Relaxed structures: AlScGaN3

In AlScGaN3, one Ga atom in 5 was replaced by Zn or Cd. All runs used one cell of 30 atoms, in which the atoms and the lattice relaxed.

Zn substituting for Ga in AlScGaN3 (I4mm), 1 in 5, relaxed in PBEsol (VASP):
{"group": "I4", "cell": {"a": 6.807, "c": 12.69}, "sites": [["Al", "2a", 0, 0, 0.2686], ["Al", "8c", 0.099, 0.2963, 0.7692], ["Ga", "8c", 0.1017, 0.301, 0.4283], ["N", "2a", 0, 0, 0.1089], ["N", "2a", 0, 0, 0.4252], ["N", "2a", 0, 0, 0.7699], ["N", "8c", 0.1003, 0.2998, 0.6065], ["N", "8c", 0.1042, 0.3093, 0.9258], ["N", "8c", 0.1043, 0.3003, 0.2705], ["Sc", "2a", 0, 0, 0.5979], ["Sc", "8c", 0.0998, 0.2997, 0.0988], ["Zn", "2a", 0, 0, 0.9332]]}

Cd substituting for Ga in AlScGaN3 (I4mm), 1 in 5, relaxed in PBEsol (VASP):
{"group": "I4", "cell": {"a": 6.844, "c": 12.822}, "sites": [["Al", "2a", 0, 0, 0.2693], ["Al", "8c", 0.0994, 0.2971, 0.7682], ["Cd", "2a", 0, 0, 0.9376], ["Ga", "8c", 0.1013, 0.2989, 0.4269], ["N", "2a", 0, 0, 0.1158], ["N", "2a", 0, 0, 0.424], ["N", "2a", 0, 0, 0.7646], ["N", "8c", 0.101, 0.3003, 0.6068], ["N", "8c", 0.107, 0.3021, 0.2701], ["N", "8c", 0.1106, 0.3186, 0.9254], ["Sc", "2a", 0, 0, 0.5966], ["Sc", "8c", 0.1007, 0.3013, 0.1007]]}
